Relaxed structures: AlNbO4

Films of AlNbO4 were cut with (010) or (100) faces. Each has the bulk's composition, and bare surfaces. Indices refer to the conventional cell of the ordered crystal (Cmmm). On the tetragonal axes of the simpler crystal in which Al and Nb aren't told apart, (010) is of the type {110} and (100) is of the type {110}. The in-plane lattice was held at the bulk's, and all atoms relaxed.

AlNbO4 (Cmmm), relaxed in LDA (Quantum ESPRESSO):
{"group": "Cmmm", "cell": {"a": 6.324, "b": 6.431, "c": 2.954}, "sites": [["Al", "2a", 0, 0, 0], ["Nb", "2c", 0, 0.5, 0.5], ["O", "4h", 0.1915, 0, 0.5], ["O", "4i", 0, 0.2975, 0]]}

The (010) surface of AlNbO4 (Cmmm), 9.7 Å film, relaxed in LDA (Quantum ESPRESSO) (doubtful):
18
Lattice="6.3243 0 0 0 2.9543 0 0 0 22.0538" pbc="T T F"
O 0 0 6.553
Nb 0 1.477 7.728
O 1.998 1.477 7.686
O 4.326 1.477 7.686
Al 3.162 0 7.904
O 0 0 9.128
O 3.162 0 9.725
Al 0 0 11.027
O 1.232 1.477 11.027
Nb 3.162 1.477 11.027
O 5.092 1.477 11.027
O 3.162 0 12.328
O 0 0 12.926
Al 3.162 0 14.149
Nb 0 1.477 14.326
O 1.998 1.477 14.368
O 4.326 1.477 14.368
O 0 0 15.501

The (010) surface of AlNbO4 (Cmmm), 9.7 Å film, relaxed in PBE (SIESTA):
18
Lattice="6.4403 0 0 0 3.0031 0 0 0 22.0538" pbc="T T F"
O 0 0 6.466
O 2.029 1.502 7.613
O 4.411 1.502 7.613
Nb 0 1.502 7.659
Al 3.22 0 7.842
O 0 0 9.077
O 3.22 0 9.709
Al 0 0 11.027
O 1.261 1.502 11.027
Nb 3.22 1.502 11.027
O 5.179 1.502 11.027
O 3.22 0 12.344
O 0 0 12.976
Al 3.22 0 14.212
Nb 0 1.502 14.395
O 2.029 1.502 14.44
O 4.411 1.502 14.44
O 0 0 15.588

The (100) surface of AlNbO4 (Cmmm), 9.5 Å film, relaxed in LDA (Quantum ESPRESSO) (doubtful):
18
Lattice="6.4306 0 0 0 2.9543 0 0 0 21.7743" pbc="T T F"
O 3.215 1.477 6.489
Al 3.215 0 7.412
O 1.233 0 7.532
O 5.197 0 7.532
Nb 0 1.477 7.85
O 3.215 1.477 8.959
O 0 1.477 9.677
Al 0 0 10.887
O 1.845 0 10.887
O 4.586 0 10.887
Nb 3.215 1.477 10.887
O 0 1.477 12.097
O 3.215 1.477 12.815
Nb 0 1.477 13.925
O 1.233 0 14.243
O 5.197 0 14.243
Al 3.215 0 14.362
O 3.215 1.477 15.285

The (100) surface of AlNbO4 (Cmmm), 9.5 Å film, relaxed in PBE (SIESTA):
18
Lattice="6.5856 0 0 0 3.0031 0 0 0 21.7743" pbc="T T F"
O 3.293 1.502 6.398
Al 3.293 0 7.352
O 1.247 0 7.453
O 5.339 0 7.453
Nb 0 1.502 7.787
O 3.293 1.502 8.932
O 0 1.502 9.645
Al 0 0 10.887
O 1.897 0 10.887
O 4.688 0 10.887
Nb 3.293 1.502 10.887
O 0 1.502 12.129
O 3.293 1.502 12.842
Nb 0 1.502 13.987
O 1.247 0 14.321
O 5.339 0 14.321
Al 3.293 0 14.422
O 3.293 1.502 15.377
